Relaxed structures: Ca5Ga2As6

Hydrostatic pressure was applied to Ca5Ga2As6. The atoms and the lattice relaxed at each pressure.

Ca5Ga2As6 (Pbam), at 0.5 GPa, relaxed in r2SCAN (VASP):
{"group": "Pbam", "cell": {"a": 11.355, "b": 13.133, "c": 4.142}, "sites": [["As", "4g", 0.0194, 0.9067, 0], ["As", "4g", 0.156, 0.5974, 0], ["As", "4h", 0.1613, 0.3188, 0.5], ["Ca", "2d", 0, 0.5, 0.5], ["Ca", "4h", 0.0889, 0.7517, 0.5], ["Ca", "4h", 0.1751, 0.0144, 0.5], ["Ga", "4g", 0.1719, 0.2122, 0]]}

Ca5Ga2As6 (Pbam), at 0.5 GPa, relaxed in PBEsol (GPAW):
{"group": "Pbam", "cell": {"a": 11.231, "b": 13.01, "c": 4.128}, "sites": [["As", "4g", 0.0219, 0.9061, 0], ["As", "4g", 0.1545, 0.5963, 0], ["As", "4h", 0.1623, 0.3219, 0.5], ["Ca", "2d", 0, 0.5, 0.5], ["Ca", "4h", 0.0885, 0.7513, 0.5], ["Ca", "4h", 0.174, 0.0166, 0.5], ["Ga", "4g", 0.1711, 0.2135, 0]]}

Ca5Ga2As6 (Pbam), at 1 GPa, relaxed in r2SCAN (VASP):
{"group": "Pbam", "cell": {"a": 11.32, "b": 13.091, "c": 4.132}, "sites": [["As", "4g", 0.0196, 0.9066, 0], ["As", "4g", 0.1558, 0.5972, 0], ["As", "4h", 0.1615, 0.3193, 0.5], ["Ca", "2d", 0, 0.5, 0.5], ["Ca", "4h", 0.0887, 0.7516, 0.5], ["Ca", "4h", 0.1751, 0.0145, 0.5], ["Ga", "4g", 0.172, 0.2125, 0]]}

Ca5Ga2As6 (Pbam), at 1 GPa, relaxed in PBEsol (GPAW):
{"group": "Pbam", "cell": {"a": 11.196, "b": 12.968, "c": 4.118}, "sites": [["As", "4g", 0.0222, 0.906, 0], ["As", "4g", 0.1543, 0.5961, 0], ["As", "4h", 0.1626, 0.3223, 0.5], ["Ca", "2d", 0, 0.5, 0.5], ["Ca", "4h", 0.0883, 0.7512, 0.5], ["Ca", "4h", 0.174, 0.0167, 0.5], ["Ga", "4g", 0.1711, 0.2137, 0]]}

Ca5Ga2As6 (Pbam), at 2 GPa, relaxed in r2SCAN (VASP):
{"group": "Pbam", "cell": {"a": 11.255, "b": 13.011, "c": 4.112}, "sites": [["As", "4g", 0.0199, 0.9063, 0], ["As", "4g", 0.1555, 0.5969, 0], ["As", "4h", 0.162, 0.3201, 0.5], ["Ca", "2d", 0, 0.5, 0.5], ["Ca", "4h", 0.0883, 0.7515, 0.5], ["Ca", "4h", 0.175, 0.0148, 0.5], ["Ga", "4g", 0.1721, 0.2129, 0]]}

Ca5Ga2As6 (Pbam), at 2 GPa, relaxed in PBEsol (GPAW):
{"group": "Pbam", "cell": {"a": 11.128, "b": 12.889, "c": 4.099}, "sites": [["As", "4g", 0.0228, 0.9057, 0], ["As", "4g", 0.154, 0.5957, 0], ["As", "4h", 0.1632, 0.3232, 0.5], ["Ca", "2d", 0, 0.5, 0.5], ["Ca", "4h", 0.0879, 0.7511, 0.5], ["Ca", "4h", 0.1738, 0.0172, 0.5], ["Ga", "4g", 0.1711, 0.2142, 0]]}
